Relaxed structures: Hf3ZrNb4N8

In Hf3ZrNb4N8, one N atom in 16 (next to 3 Hf and 3 Nb) was replaced by B or O. All runs used one cell of 32 atoms, in which the atoms and the lattice relaxed.

Hf3ZrNb4N8 (P-6m2), relaxed in r2SCAN+D3(BJ):
{"group": "P-6m2", "cell": {"a": 6.07, "c": 5.537}, "sites": [["Hf", "3k", 0.3333, 0.1667, 0.5], ["N", "2i", "2/3", "1/3", 0.2436], ["N", "6n", 0.1652, 0.3303, 0.2421], ["Nb", "1a", 0, 0, 0], ["Nb", "3j", 0.0002, 0.5001, 0], ["Zr", "1d", "1/3", "2/3", 0.5]]}

B substituting for N (next to 3 Hf and 3 Nb) in Hf3ZrNb4N8 (P-6m2), 1 in 16, relaxed in r2SCAN:
{"group": "P3m1", "cell": {"a": 6.138, "c": 11.049}, "sites": [["B", "1c", "2/3", "1/3", 0.3805], ["Hf", "3d", 0.3313, 0.1656, 0.2519], ["Hf", "3d", 0.3343, 0.1671, 0.7489], ["N", "1c", "2/3", "1/3", 0.1182], ["N", "1c", "2/3", "1/3", 0.6239], ["N", "1c", "2/3", "1/3", 0.8775], ["N", "3d", 0.163, 0.3259, 0.6229], ["N", "3d", 0.1646, 0.3292, 0.3787], ["N", "3d", 0.1648, 0.3297, 0.8785], ["N", "3d", 0.167, 0.3339, 0.1204], ["Nb", "1a", 0, 0, 0.0007], ["Nb", "1a", 0, 0, 0.5016], ["Nb", "3d", 0, 0.5, 0.9994], ["Nb", "3d", 0.0032, 0.5016, 0.4988], ["Zr", "1b", "1/3", "2/3", 0.2506], ["Zr", "1b", "1/3", "2/3", 0.7486]]}

B substituting for N (next to 3 Hf and 3 Nb) in Hf3ZrNb4N8 (P-6m2), 1 in 16, relaxed in PBEsol:
{"group": "P3m1", "cell": {"a": 6.105, "c": 10.95}, "sites": [["B", "1c", "2/3", "1/3", 0.3807], ["Hf", "3d", 0.3308, 0.1654, 0.2514], ["Hf", "3d", 0.3338, 0.1669, 0.7489], ["N", "1c", "2/3", "1/3", 0.1181], ["N", "1c", "2/3", "1/3", 0.6232], ["N", "1c", "2/3", "1/3", 0.8778], ["N", "3d", 0.1634, 0.3268, 0.6228], ["N", "3d", 0.1649, 0.3299, 0.3791], ["N", "3d", 0.1652, 0.3303, 0.8787], ["N", "3d", 0.1671, 0.3342, 0.1198], ["Nb", "1a", 0, 0, 0.0005], ["Nb", "1a", 0, 0, 0.5012], ["Nb", "3d", 0, 0.5, 0.9994], ["Nb", "3d", 0.0041, 0.5021, 0.4994], ["Zr", "1b", "1/3", "2/3", 0.2508], ["Zr", "1b", "1/3", "2/3", 0.7489]]}

B substituting for N (next to 3 Hf and 3 Nb) in Hf3ZrNb4N8 (P-6m2), 1 in 16, relaxed in r2SCAN+D3(BJ):
{"group": "P3m1", "cell": {"a": 6.116, "c": 11.011}, "sites": [["B", "1c", "2/3", "1/3", 0.3805], ["Hf", "3d", 0.3313, 0.1657, 0.2518], ["Hf", "3d", 0.3343, 0.1671, 0.7489], ["N", "1c", "2/3", "1/3", 0.1184], ["N", "1c", "2/3", "1/3", 0.6238], ["N", "1c", "2/3", "1/3", 0.8775], ["N", "3d", 0.163, 0.326, 0.6229], ["N", "3d", 0.1646, 0.3293, 0.3786], ["N", "3d", 0.1649, 0.3297, 0.8784], ["N", "3d", 0.167, 0.3339, 0.1204], ["Nb", "1a", 0, 0, 0.0007], ["Nb", "1a", 0, 0, 0.5015], ["Nb", "3d", 0.0001, 0.5, 0.9994], ["Nb", "3d", 0.0032, 0.5016, 0.4988], ["Zr", "1b", "1/3", "2/3", 0.2507], ["Zr", "1b", "1/3", "2/3", 0.7486]]}

O substituting for N (next to 3 Hf and 3 Nb) in Hf3ZrNb4N8 (P-6m2), 1 in 16, relaxed in r2SCAN:
{"group": "P3m1", "cell": {"a": 6.084, "c": 11.162}, "sites": [["Hf", "3d", 0.3282, 0.1641, 0.2471], ["Hf", "3d", 0.3334, 0.1667, 0.7506], ["N", "1c", "2/3", "1/3", 0.1222], ["N", "1c", "2/3", "1/3", 0.6206], ["N", "1c", "2/3", "1/3", 0.8784], ["N", "3d", 0.1651, 0.3302, 0.879], ["N", "3d", 0.1653, 0.3306, 0.12], ["N", "3d", 0.1653, 0.3306, 0.3799], ["N", "3d", 0.1658, 0.3316, 0.6216], ["Nb", "1a", 0, 0, 0.4998], ["Nb", "1a", 0, 0, 0.9988], ["Nb", "3d", 0.0053, 0.5026, 0.5024], ["Nb", "3d", 0.5002, 0.0004, 0.9997], ["O", "1c", "2/3", "1/3", 0.3773], ["Zr", "1b", "1/3", "2/3", 0.2503], ["Zr", "1b", "1/3", "2/3", 0.7518]]}

O substituting for N (next to 3 Hf and 3 Nb) in Hf3ZrNb4N8 (P-6m2), 1 in 16, relaxed in PBEsol:
{"group": "P3m1", "cell": {"a": 6.054, "c": 11.049}, "sites": [["Hf", "3d", 0.3286, 0.1643, 0.2473], ["Hf", "3d", 0.3334, 0.1667, 0.7505], ["N", "1c", "2/3", "1/3", 0.1222], ["N", "1c", "2/3", "1/3", 0.6201], ["N", "1c", "2/3", "1/3", 0.8787], ["N", "3d", 0.1654, 0.3307, 0.8791], ["N", "3d", 0.1654, 0.3308, 0.3797], ["N", "3d", 0.1655, 0.331, 0.1201], ["N", "3d", 0.1659, 0.3319, 0.6215], ["Nb", "1a", 0, 0, 0.4998], ["Nb", "1a", 0, 0, 0.999], ["Nb", "3d", 0.0051, 0.5026, 0.5022], ["Nb", "3d", 0.5001, 0.0002, 0.9998], ["O", "1c", "2/3", "1/3", 0.3776], ["Zr", "1b", "1/3", "2/3", 0.2503], ["Zr", "1b", "1/3", "2/3", 0.7515]]}

O substituting for N (next to 3 Hf and 3 Nb) in Hf3ZrNb4N8 (P-6m2), 1 in 16, relaxed in r2SCAN+D3(BJ):
{"group": "P3m1", "cell": {"a": 6.062, "c": 11.122}, "sites": [["Hf", "3d", 0.3284, 0.1642, 0.2471], ["Hf", "3d", 0.3334, 0.1667, 0.7506], ["N", "1c", "2/3", "1/3", 0.1222], ["N", "1c", "2/3", "1/3", 0.6206], ["N", "1c", "2/3", "1/3", 0.8784], ["N", "3d", 0.1651, 0.3303, 0.879], ["N", "3d", 0.1653, 0.3307, 0.3798], ["N", "3d", 0.1653, 0.3307, 0.12], ["N", "3d", 0.1658, 0.3316, 0.6216], ["Nb", "1a", 0, 0, 0.4998], ["Nb", "1a", 0, 0, 0.9988], ["Nb", "3d", 0.0051, 0.5026, 0.5024], ["Nb", "3d", 0.5002, 0.0003, 0.9997], ["O", "1c", "2/3", "1/3", 0.3773], ["Zr", "1b", "1/3", "2/3", 0.2502], ["Zr", "1b", "1/3", "2/3", 0.7517]]}
